Relaxed structures: Pt

In pure Pt, every Pt atom was replaced by Rh or Ir. Each began in the structure of Pt, and the atoms and the lattice relaxed within its symmetry.

Rh (Fm-3m), relaxed in vdW-DF-C09 (SIESTA):
{"group": "Fm-3m", "cell": {"a": 3.792}, "sites": [["Rh", "4a", 0, 0, 0]]}
